Mn4FeVO8 (C2/m)

The starting structure is that of VMn5O8 (C2/m), with the Mn on one of its sites replaced by Fe.

VASP relaxed the atoms and the lattice in PBE+U, with PBE PAW potentials (O, V_pv, Mn_pv, Fe_pv), a 520 eV cutoff, Gaussian smearing of 0.05 eV, U = 3.25 eV on V d, U = 3.9 eV on Mn d, U = 5.3 eV on Fe d and 4×4×4 k-points along the computed cell's own vectors. r2SCAN was run once at that geometry, with no U, from the same starting spins. The spins are collinear and spin–orbit coupling is left out, so no moment has an orbital part. An atom's moment is the part within a sphere round it, so the atoms' moments needn't add up to the cell's. In a test, such moments on V to Ni lay typically 0.2 to 0.4 μB from measured ordered moments. In a test, a search of spin orders like the one below ended with antiparallel spins for three in four known antiferromagnets, and with parallel ones for seven in eight ferromagnets.

Computing times, on virtual CPUs of a shared server
Method | k-points | Work | Runs | Total CPU time
PBE+U (VASP) | 4×4×4 | 1 cell of 28 atoms, relaxed | 9 | 23 h
r2SCAN (VASP) | 4×4×4 | 1 cell of 28 atoms, fixed geometry | 1 | 15 h
A total includes any relaxation, mostly from another method's geometry, and further runs for band edges, spin states, other properties or references, whose cells and meshes can differ.

The PBE+U formation energy is against the pure elements, each relaxed by the same method but with no U on V, Mn or Fe. It includes the fitted corrections of Wang et al. (2021) that the Materials Project uses: −0.687 eV for each O, −1.700 eV for each V, −1.668 eV for each Mn and −2.256 eV for each Fe. In a test on known compounds, such values lay typically 0.05 eV per atom from measured enthalpies, and over 0.18 in one case of ten. It doesn't show whether the crystal is stable against other compounds.

The crystal is monoclinic (C2/m). Its 28-atom cell in JSON:
{"lattice_angstrom": [[9.906, -3.1259, 0.0151], [9.906, 3.1259, 0.0151], [-0.9428, 0.0, 5.4045]], "species": ["O", "O", "O", "O", "O", "O", "O", "O", "O", "O", "O", "O", "O", "O", "O", "O", "V", "V", "Mn", "Mn", "Mn", "Mn", "Mn", "Mn", "Mn", "Mn", "Fe", "Fe"], "fractional": [[0.9545, 0.41, 0.6438], [0.41, 0.9545, 0.6438], [0.0455, 0.59, 0.3562], [0.59, 0.0455, 0.3562], [0.7816, 0.3345, 0.895], [0.3345, 0.7816, 0.895], [0.2184, 0.6655, 0.105], [0.6655, 0.2184, 0.105], [0.4301, 0.4301, 0.604], [0.5699, 0.5699, 0.396], [0.945, 0.945, 0.6768], [0.055, 0.055, 0.3232], [0.185, 0.185, 0.0931], [0.815, 0.815, 0.9069], [0.6946, 0.6946, 0.1346], [0.3054, 0.3054, 0.8654], [0.213, 0.213, 0.81], [0.787, 0.787, 0.19], [0.2503, 0.7497, 0.5], [0.7497, 0.2503, 0.5], [0.3785, 0.8851, 0.2601], [0.8851, 0.3785, 0.2601], [0.6215, 0.1149, 0.7399], [0.1149, 0.6215, 0.7399], [0.0, 0.0, 0.0], [0.5, 0.5, 0.0], [0.6316, 0.6316, 0.764], [0.3684, 0.3684, 0.236]]}

Spin moments in μB, in the same order of atoms:
PBE+U: 0.01 0.00 0.00 0.01 0.05 0.05 0.05 0.05 −0.02 −0.02 −0.04 −0.04 0.00 0.00 0.01 0.01 0.07 0.07 −4.61 4.60 4.59 −4.58 −4.58 4.59 3.93 −3.85 3.73 3.73
r2SCAN: 0.03 0.02 0.02 0.03 0.06 0.07 0.07 0.06 0.00 0.00 −0.01 −0.01 0.01 0.01 0.03 0.03 0.04 0.04 −4.51 4.50 4.47 −4.47 −4.47 4.47 3.92 −3.69 3.67 3.67

Property | Method and value
Net spin moment of the 28-atom cell | PBE+U gives 8.00 μB, r2SCAN gives 8.34 μB
Formation energy | PBE+U gives −2.069 eV/atom
Volume | PBE+U gives 11.96 Å³ per atom

In PBE+U the state given has antiparallel spins that don't cancel, and a gap at the computed k-points. Its spins started with sizes of 3 μB on V, 5 μB on Mn and 5 μB on Fe. The crystal was first relaxed from a start with parallel spins, and two other patterns of signs were then tried at that geometry. The lower lay 18 meV per atom of Fe, Mn or V below the first state, so it was relaxed in its turn and is the one given. The first had parallel spins, with a net moment of 46.00 μB for this cell. An order that wasn't tried may lie lower. The relaxation kept the symmetry of the atoms and their starting spins. Any distortions of under 0.02 Å were then averaged out.